Relaxed structures: NiSi2

One point defect at a time was put into NiSi2: Si vacancy; Ni vacancy. The perfect cell has 24 atoms. Its lattice was held, and the atoms relaxed.

NiSi2 (Fm-3m), relaxed in WC (SIESTA):
{"group": "Fm-3m", "cell": {"a": 5.416}, "sites": [["Ni", "4a", 0, 0, 0], ["Si", "8c", 0.25, 0.25, 0.25]]}

A neutral Si vacancy in NiSi2 (Fm-3m), 24-atom cell, relaxed in WC (SIESTA):
{"group": "F-43m", "cell": {"a": 10.832}, "sites": [["Ni", "16e", 0.1224, 0.1224, 0.6224], ["Ni", "16e", 0.1255, 0.1255, 0.1255], ["Si", "4a", 0, 0, 0], ["Si", "4b", 0, 0, 0.5], ["Si", "4c", 0.25, 0.25, 0.25], ["Si", "24f", 0, 0, 0.2506], ["Si", "24g", 0.0062, 0.25, 0.75]]}

A neutral Ni vacancy in NiSi2 (Fm-3m), 24-atom cell, relaxed in WC (SIESTA):
{"group": "I-42m", "cell": {"a": 7.659, "c": 10.832}, "sites": [["Ni", "2a", 0, 0, 0], ["Ni", "4c", 0, 0.5, 0], ["Ni", "8i", 0.2409, 0.2409, 0.2574], ["Si", "16j", 0.0019, 0.2504, 0.8745], ["Si", "16j", 0.0097, 0.2412, 0.6201]]}
